Relaxed structures: Hg3ZnSe4

Films of Hg3ZnSe4 with (100) faces were cut to different thicknesses. Each has the bulk's composition, and bare surfaces. The in-plane lattice was held at the bulk's, and all atoms relaxed.

The (100) surface of Hg3ZnSe4 (I-42m), 6.0 Å film, relaxed in r2SCAN:
16
Lattice="12.0778 0 0 0 6.0515 0 0 0 18.8256" pbc="T T F"
Se 10.412 1.967 6.063
Se 1.665 4.084 6.063
Zn 0 3.026 7.438
Hg 10.162 0.013 7.46
Hg 1.916 6.039 7.46
Hg 6.039 3.026 8.903
Se 1.553 1.829 9.184
Se 10.525 4.222 9.184
Se 7.592 1.197 9.642
Se 4.486 4.855 9.642
Hg 0 0 9.922
Zn 6.039 0 11.388
Hg 4.123 3.013 11.365
Hg 7.955 3.039 11.365
Se 4.373 1.059 12.763
Se 7.704 4.993 12.763

The (100) surface of Hg3ZnSe4 (I-42m), 6.0 Å film, relaxed in PBEsol:
16
Lattice="11.995 0 0 0 6.0044 0 0 0 18.8256" pbc="T T F"
Se 10.3 1.988 6.158
Se 1.695 4.016 6.158
Zn 0 3.002 7.514
Hg 10.076 0.043 7.562
Hg 1.919 5.961 7.562
Hg 5.998 3.002 8.84
Se 1.541 1.826 9.23
Se 10.454 4.178 9.23
Se 7.539 1.176 9.596
Se 4.456 4.828 9.596
Hg 0 0 9.986
Zn 5.998 0 11.311
Hg 4.078 2.959 11.263
Hg 7.917 3.046 11.263
Se 4.302 1.014 12.668
Se 7.693 4.99 12.668

The (100) surface of Hg3ZnSe4 (I-42m), 9.0 Å film, relaxed in r2SCAN:
24
Lattice="12.0778 0 0 0 6.0515 0 0 0 21.8278" pbc="T T F"
Se 10.355 1.979 6.158
Se 1.723 4.073 6.158
Zn 0 3.026 7.408
Hg 10.23 0.127 7.698
Hg 1.848 5.925 7.698
Hg 6.039 3.026 9.034
Se 1.322 1.724 9.302
Se 10.755 4.328 9.302
Se 7.624 1.198 9.418
Se 4.453 4.854 9.418
Hg 0 0 10.914
Zn 6.039 0 10.914
Hg 3.096 3.026 10.914
Hg 8.982 3.026 10.914
Se 4.453 1.198 12.41
Se 7.624 4.854 12.41
Se 10.755 1.724 12.526
Se 1.322 4.328 12.526
Hg 6.039 3.026 12.794
Hg 1.848 0.127 14.13
Hg 10.23 5.925 14.13
Zn 0 3.026 14.42
Se 1.723 1.979 15.67
Se 10.355 4.073 15.67

The (100) surface of Hg3ZnSe4 (I-42m), 9.0 Å film, relaxed in PBEsol:
24
Lattice="11.995 0 0 0 6.0044 0 0 0 21.8278" pbc="T T F"
Se 10.216 2.012 6.242
Se 1.779 3.992 6.242
Zn 0 3.002 7.444
Hg 10.137 0.158 7.775
Hg 1.858 5.846 7.775
Hg 5.998 3.002 9.062
Se 1.305 1.716 9.322
Se 10.69 4.288 9.322
Se 7.586 1.183 9.427
Se 4.409 4.822 9.427
Hg 0 0 10.914
Zn 5.998 0 10.914
Hg 3.082 3.002 10.914
Hg 8.913 3.002 10.914
Se 4.409 1.183 12.401
Se 7.586 4.822 12.401
Se 10.69 1.716 12.506
Se 1.305 4.288 12.506
Hg 5.998 3.002 12.765
Hg 1.858 0.158 14.053
Hg 10.137 5.846 14.053
Zn 0 3.002 14.383
Se 1.779 2.012 15.586
Se 10.216 3.992 15.586

The (100) surface of Hg3ZnSe4 (I-42m), 12.0 Å film, relaxed in r2SCAN:
32
Lattice="12.0778 0 0 0 6.0515 0 0 0 24.8301" pbc="T T F"
Se 10.294 2.026 6.188
Se 1.784 4.026 6.188
Zn 0 3.026 7.385
Hg 10.216 0.154 7.712
Hg 1.862 5.898 7.712
Hg 6.039 3.026 9.09
Se 1.302 1.711 9.295
Se 10.776 4.341 9.295
Se 7.596 1.156 9.404
Se 4.481 4.896 9.404
Hg 9.01 2.959 10.833
Hg 3.068 3.093 10.833
Hg 0 0 10.911
Zn 6.039 0 10.962
Se 4.578 1.438 12.317
Se 7.499 4.613 12.317
Se 10.617 1.587 12.513
Se 1.46 4.464 12.513
Zn 0 3.026 13.868
Hg 6.039 3.026 13.919
Hg 2.971 0.067 13.997
Hg 9.107 5.984 13.997
Se 1.557 1.87 15.426
Se 10.52 4.181 15.426
Se 7.341 1.315 15.535
Se 4.737 4.737 15.535
Hg 0 0 15.74
Hg 4.177 2.872 17.118
Hg 7.901 3.179 17.118
Zn 6.039 0 17.445
Se 4.255 1 18.642
Se 7.823 5.052 18.642

The (100) surface of Hg3ZnSe4 (I-42m), 12.0 Å film, relaxed in PBEsol:
32
Lattice="11.995 0 0 0 6.0044 0 0 0 24.8301" pbc="T T F"
Se 10.212 2.015 6.248
Se 1.783 3.99 6.248
Zn 0 3.002 7.442
Hg 10.136 0.162 7.786
Hg 1.859 5.842 7.786
Hg 5.998 3.002 9.134
Se 1.284 1.712 9.332
Se 10.711 4.293 9.332
Se 7.56 1.14 9.419
Se 4.435 4.865 9.419
Hg 8.934 2.942 10.848
Hg 3.061 3.062 10.848
Hg 0 0 10.931
Zn 5.998 0 10.967
Se 4.543 1.424 12.325
Se 7.452 4.58 12.325
Se 10.54 1.578 12.505
Se 1.455 4.427 12.505
Zn 0 3.002 13.863
Hg 5.998 3.002 13.899
Hg 2.937 0.06 13.982
Hg 9.058 5.945 13.982
Se 1.563 1.863 15.411
Se 10.432 4.142 15.411
Se 7.281 1.29 15.498
Se 4.714 4.714 15.498
Hg 0 0 15.696
Hg 4.138 2.84 17.044
Hg 7.857 3.165 17.044
Zn 5.998 0 17.388
Se 4.215 0.988 18.582
Se 7.78 5.017 18.582

The (100) surface of Hg3ZnSe4 (I-42m), 15.0 Å film, relaxed in r2SCAN:
40
Lattice="12.0778 0 0 0 6.0515 0 0 0 27.8323" pbc="T T F"
Se 10.282 2.041 6.177
Se 1.796 4.01 6.177
Zn 0 3.026 7.369
Hg 10.215 0.166 7.697
Hg 1.863 5.886 7.697
Hg 6.039 3.026 9.085
Se 1.299 1.696 9.279
Se 10.779 4.355 9.279
Se 7.598 1.155 9.395
Se 4.48 4.896 9.395
Hg 9.021 2.965 10.809
Hg 3.057 3.086 10.809
Hg 0 0 10.924
Zn 6.039 0 10.951
Se 4.592 1.448 12.309
Se 7.486 4.603 12.309
Se 10.635 1.63 12.495
Se 1.442 4.421 12.495
Hg 2.994 0 13.916
Hg 9.084 0 13.916
Zn 0 3.026 13.916
Hg 6.039 3.026 13.916
Se 1.442 1.63 15.337
Se 10.635 4.421 15.337
Se 7.486 1.448 15.524
Se 4.592 4.603 15.524
Hg 0 0 16.908
Zn 6.039 0 16.881
Hg 3.057 2.965 17.024
Hg 9.021 3.086 17.024
Se 4.48 1.155 18.437
Se 7.598 4.896 18.437
Se 10.779 1.696 18.553
Se 1.299 4.355 18.553
Hg 6.039 3.026 18.747
Hg 1.863 0.166 20.135
Hg 10.215 5.886 20.135
Zn 0 3.026 20.464
Se 1.796 2.041 21.656
Se 10.282 4.01 21.656

The (100) surface of Hg3ZnSe4 (I-42m), 15.0 Å film, relaxed in PBEsol:
40
Lattice="11.995 0 0 0 6.0044 0 0 0 27.8323" pbc="T T F"
Se 10.195 2.037 6.255
Se 1.8 3.967 6.255
Zn 0 3.002 7.444
Hg 10.133 0.177 7.784
Hg 1.862 5.827 7.784
Hg 5.998 3.002 9.139
Se 1.284 1.696 9.329
Se 10.711 4.309 9.329
Se 7.563 1.14 9.421
Se 4.432 4.864 9.421
Hg 8.945 2.948 10.84
Hg 3.05 3.057 10.84
Hg 0 0 10.953
Zn 5.998 0 10.964
Se 4.56 1.435 12.327
Se 7.435 4.569 12.327
Se 10.557 1.617 12.501
Se 1.438 4.388 12.501
Hg 2.97 0 13.916
Hg 9.025 0 13.916
Zn 0 3.002 13.916
Hg 5.998 3.002 13.916
Se 1.438 1.617 15.332
Se 10.557 4.388 15.332
Se 7.435 1.435 15.505
Se 4.56 4.569 15.505
Hg 0 0 16.88
Zn 5.998 0 16.869
Hg 3.05 2.948 16.993
Hg 8.945 3.057 16.993
Se 4.432 1.14 18.412
Se 7.563 4.864 18.412
Se 10.711 1.696 18.504
Se 1.284 4.309 18.504
Hg 5.998 3.002 18.693
Hg 1.862 0.177 20.049
Hg 10.133 5.827 20.049
Zn 0 3.002 20.389
Se 1.8 2.037 21.578
Se 10.195 3.967 21.578
